Relaxed structures: Si2GeSn

Biaxial strain was applied to Si2GeSn in the (001) plane. Positive strain is tensile. Indices refer to the conventional cell of the ordered crystal (Pmm2). On the tetragonal axes of the simpler crystal in which Si and Ge aren't told apart, (001) is of the type {001}. The atoms and the rest of the lattice relaxed, so that the only stress is the imposed one.

Si2GeSn (Pmm2), relaxed in r2SCAN (VASP):
{"group": "Pmm2", "cell": {"a": 4.059, "b": 4.081, "c": 5.803}, "sites": [["Ge", "1a", 0, 0, 0.4752], ["Si", "1b", 0, 0.5, 0.2456], ["Si", "1d", 0.5, 0.5, 0.0241], ["Sn", "1c", 0.5, 0, 0.7551]]}

Si2GeSn (Pmm2), relaxed in LDA (VASP):
{"group": "Pmm2", "cell": {"a": 4.039, "b": 4.066, "c": 5.763}, "sites": [["Ge", "1a", 0, 0, 0.4749], ["Si", "1b", 0, 0.5, 0.2455], ["Si", "1d", 0.5, 0.5, 0.0247], ["Sn", "1c", 0.5, 0, 0.755]]}

Si2GeSn (Pmm2), +1.5% biaxial strain in the (001) plane, relaxed in r2SCAN (VASP):
{"group": "Pmm2", "cell": {"a": 4.121, "b": 4.142, "c": 5.734}, "sites": [["Ge", "1a", 0, 0, 0.4753], ["Si", "1b", 0, 0.5, 0.2455], ["Si", "1d", 0.5, 0.5, 0.0239], ["Sn", "1c", 0.5, 0, 0.7552]]}

Si2GeSn (Pmm2), +1.5% biaxial strain in the (001) plane, relaxed in LDA (VASP):
{"group": "Pmm2", "cell": {"a": 4.099, "b": 4.127, "c": 5.686}, "sites": [["Ge", "1a", 0, 0, 0.4748], ["Si", "1b", 0, 0.5, 0.2454], ["Si", "1d", 0.5, 0.5, 0.0247], ["Sn", "1c", 0.5, 0, 0.7551]]}

Si2GeSn (Pmm2), +3% biaxial strain in the (001) plane, relaxed in r2SCAN (VASP):
{"group": "Pmm2", "cell": {"a": 4.182, "b": 4.203, "c": 5.665}, "sites": [["Ge", "1a", 0, 0, 0.4754], ["Si", "1b", 0, 0.5, 0.2455], ["Si", "1d", 0.5, 0.5, 0.0238], ["Sn", "1c", 0.5, 0, 0.7553]]}

Si2GeSn (Pmm2), +3% biaxial strain in the (001) plane, relaxed in PBEsol (GPAW):
{"group": "Pmm2", "cell": {"a": 4.178, "b": 4.204, "c": 5.631}, "sites": [["Ge", "1a", 0, 0, 0.4754], ["Si", "1b", 0, 0.5, 0.2452], ["Si", "1d", 0.5, 0.5, 0.0239], ["Sn", "1c", 0.5, 0, 0.7556]]}

Si2GeSn (Pmm2), +3% biaxial strain in the (001) plane, relaxed in LDA (VASP):
{"group": "Pmm2", "cell": {"a": 4.16, "b": 4.188, "c": 5.607}, "sites": [["Ge", "1a", 0, 0, 0.4746], ["Si", "1b", 0, 0.5, 0.2454], ["Si", "1d", 0.5, 0.5, 0.0247], ["Sn", "1c", 0.5, 0, 0.7552]]}

Si2GeSn (Pmm2), +4.5% biaxial strain in the (001) plane, relaxed in r2SCAN (VASP):
{"group": "Pmm2", "cell": {"a": 4.242, "b": 4.265, "c": 5.594}, "sites": [["Ge", "1a", 0, 0, 0.4754], ["Si", "1b", 0, 0.5, 0.2454], ["Si", "1d", 0.5, 0.5, 0.0238], ["Sn", "1c", 0.5, 0, 0.7555]]}

Si2GeSn (Pmm2), +4.5% biaxial strain in the (001) plane, relaxed in PBEsol (GPAW):
{"group": "Pmm2", "cell": {"a": 4.239, "b": 4.265, "c": 5.549}, "sites": [["Ge", "1a", 0, 0, 0.4751], ["Si", "1b", 0, 0.5, 0.2451], ["Si", "1d", 0.5, 0.5, 0.0241], ["Sn", "1c", 0.5, 0, 0.7557]]}

Si2GeSn (Pmm2), +4.5% biaxial strain in the (001) plane, relaxed in LDA (VASP):
{"group": "Pmm2", "cell": {"a": 4.221, "b": 4.249, "c": 5.524}, "sites": [["Ge", "1a", 0, 0, 0.4744], ["Si", "1b", 0, 0.5, 0.2453], ["Si", "1d", 0.5, 0.5, 0.0249], ["Sn", "1c", 0.5, 0, 0.7554]]}

Si2GeSn (Pmm2), +4.5% biaxial strain in the (001) plane, other dimensions held, relaxed in r2SCAN (VASP):
{"group": "Pmm2", "cell": {"a": 4.242, "b": 4.265, "c": 5.802}, "sites": [["Ge", "1a", 0, 0, 0.4764], ["Si", "1b", 0, 0.5, 0.2454], ["Si", "1d", 0.5, 0.5, 0.0229], ["Sn", "1c", 0.5, 0, 0.7552]]}

Si2GeSn (Pmm2), +4.5% biaxial strain in the (001) plane, other dimensions held, relaxed in PBEsol (GPAW):
{"group": "Pmm2", "cell": {"a": 4.239, "b": 4.265, "c": 5.785}, "sites": [["Ge", "1a", 0, 0, 0.4766], ["Si", "1b", 0, 0.5, 0.2452], ["Si", "1d", 0.5, 0.5, 0.0228], ["Sn", "1c", 0.5, 0, 0.7555]]}

Si2GeSn (Pmm2), +4.5% biaxial strain in the (001) plane, other dimensions held, relaxed in LDA (VASP):
{"group": "Pmm2", "cell": {"a": 4.221, "b": 4.249, "c": 5.763}, "sites": [["Ge", "1a", 0, 0, 0.476], ["Si", "1b", 0, 0.5, 0.2454], ["Si", "1d", 0.5, 0.5, 0.0235], ["Sn", "1c", 0.5, 0, 0.7551]]}
